Relaxed structures: Fe2CoNiB4

Biaxial strain was applied to Fe2CoNiB4 in the (100) plane. Positive strain is tensile. Indices refer to the conventional cell of the ordered crystal (Pm). The atoms and the rest of the lattice relaxed, so that the only stress is the imposed one.

Fe2CoNiB4 (Pm), -0.5% biaxial strain in the (100) plane, spin-polarized, relaxed in PBEsol (VASP):
{"group": "Pm", "cell": {"a": 3.958, "b": 2.971, "c": 5.181, "beta": 90.84}, "sites": [["B", "1a", 0.1252, 0, 0.9657], ["B", "1a", 0.3768, 0, 0.4653], ["B", "1b", 0.6187, 0.5, 0.5361], ["B", "1b", 0.8768, 0.5, 0.0314], ["Co", "1b", 0.3737, 0.5, 0.1754], ["Fe", "1a", 0.6265, 0, 0.8216], ["Fe", "1b", 0.1263, 0.5, 0.6805], ["Ni", "1a", 0.876, 0, 0.324]]}

Fe2CoNiB4 (Pm), -1% biaxial strain in the (100) plane, spin-polarized, relaxed in PBEsol (VASP):
{"group": "Pm", "cell": {"a": 3.975, "b": 2.956, "c": 5.155, "beta": 90.84}, "sites": [["B", "1a", 0.1251, 0, 0.9657], ["B", "1a", 0.3766, 0, 0.465], ["B", "1b", 0.6186, 0.5, 0.5361], ["B", "1b", 0.877, 0.5, 0.0316], ["Co", "1b", 0.3732, 0.5, 0.175], ["Fe", "1a", 0.6271, 0, 0.822], ["Fe", "1b", 0.127, 0.5, 0.6801], ["Ni", "1a", 0.8754, 0, 0.3244]]}

Fe2CoNiB4 (Pm), -1.5% biaxial strain in the (100) plane, spin-polarized, relaxed in PBEsol (VASP):
{"group": "Pm", "cell": {"a": 3.994, "b": 2.941, "c": 5.129, "beta": 90.83}, "sites": [["B", "1a", 0.125, 0, 0.9657], ["B", "1a", 0.3765, 0, 0.4648], ["B", "1b", 0.6185, 0.5, 0.536], ["B", "1b", 0.8773, 0.5, 0.0318], ["Co", "1b", 0.3726, 0.5, 0.1746], ["Fe", "1a", 0.6277, 0, 0.8223], ["Fe", "1b", 0.1276, 0.5, 0.6798], ["Ni", "1a", 0.8748, 0, 0.3249]]}

Fe2CoNiB4 (Pm), -1.5% biaxial strain in the (100) plane, other dimensions held, spin-polarized, relaxed in PBEsol (VASP):
{"group": "Pm", "cell": {"a": 3.94, "b": 2.941, "c": 5.129, "beta": 90.84}, "sites": [["B", "1a", 0.1257, 0, 0.9655], ["B", "1a", 0.3761, 0, 0.4649], ["B", "1b", 0.6195, 0.5, 0.5362], ["B", "1b", 0.8763, 0.5, 0.0319], ["Co", "1b", 0.3735, 0.5, 0.1751], ["Fe", "1a", 0.6267, 0, 0.8221], ["Fe", "1b", 0.1266, 0.5, 0.6799], ["Ni", "1a", 0.8756, 0, 0.3244]]}
